Crystal record: DyV8As5 (Pmmn)

The starting structure is that of PrCo8P5 (Pmmn), with Pr replaced by Dy, Co replaced by V, and P replaced by As.

Method
VASP relaxed the atoms and the lattice in PBE, with PBE PAW potentials (V_pv, As, Dy_3), a 520 eV cutoff, Gaussian smearing of 0.1 eV and 8×2×3 k-points along the computed cell's own vectors. The spins are collinear and spin–orbit coupling is left out, so no moment has an orbital part. An atom's moment is the part within a sphere round it, so the atoms' moments needn't add up to the cell's.

Computing times, on virtual CPUs of a shared server
Method | k-points | Work | Runs | Total CPU time
PBE (VASP) | 8×2×3 | 1 cell of 28 atoms, relaxed | 3 | 4.6 h
A total includes any relaxation, mostly from another method's geometry, and further runs for band edges, spin states, other properties or references, whose cells and meshes can differ.

The atoms moved far, or the cell changed much in shape, as it relaxed. So its bonds may not be those of the starting structure. The 4f electrons of Dy are frozen in the core, as in Dy³⁺, so no computed moment includes theirs. By Hund's rules the free ion has 10 μB, from spin and orbit together, and a crystal's field can lower that. The PBE formation energy is against the pure elements, each relaxed by the same method, and has no fitted corrections. In a test on known compounds, such values lay typically 0.05 eV per atom from measured enthalpies, and over 0.18 in one case of ten. It doesn't show whether the crystal is stable against other compounds.

Structure
The crystal is orthorhombic (Pmmn). Its 28-atom cell in fractional coordinates:
a, b, c = 3.339, 12.136, 10.783 Å; α, β, γ = 90°, 90°, 90°
V 0.5 0.6689 0.4977
V 0.5 0.3311 0.4977
V 0 0.8311 0.5023
V 0 0.1689 0.5023
V 0.5 0.7407 0.8779
V 0.5 0.2593 0.8779
V 0 0.7593 0.1221
V 0 0.2407 0.1221
V 0.5 0.8342 0.287
V 0.5 0.1658 0.287
V 0 0.6658 0.713
V 0 0.3342 0.713
V 0.5 0.5 0.8609
V 0 0 0.1391
V 0 0.5 0.4677
V 0.5 0 0.5323
As 0.5 0.885 0.0321
As 0.5 0.115 0.0321
As 0 0.615 0.9679
As 0 0.385 0.9679
As 0.5 0.8265 0.6732
As 0.5 0.1735 0.6732
As 0 0.6735 0.3268
As 0 0.3265 0.3268
As 0.5 0.5 0.6401
As 0 0 0.3599
Dy 0.5 0.5 0.1919
Dy 0 0 0.8081

Spin moments in μB, without the 4f electrons of Dy, in the same order of atoms:
PBE: 0.00 0.00 0.00 0.00 0.00 0.00 0.00 0.00 0.00 0.00 0.00 0.00 0.00 0.00 0.00 0.00 0.00 0.00 0.00 0.00 0.00 0.00 0.00 0.00 0.00 0.00 0.00 0.00

Results
Property | Method and value
Net spin moment of the 28-atom cell, without the 4f electrons of Dy | PBE gives 0.00 μB
Formation energy | PBE gives −0.459 eV/atom
Volume | PBE gives 15.61 Å³ per atom

In PBE the state given has no atom with a moment of 0.1 μB or more, and no gap or one of under 0.1 eV. Its spins started with sizes of 2.5 μB on V. The crystal was relaxed from a start with parallel spins. No antiparallel start was tried, and one might keep its moments. The relaxation kept the symmetry of the atoms and their starting spins. Any distortions of under 0.02 Å were then averaged out.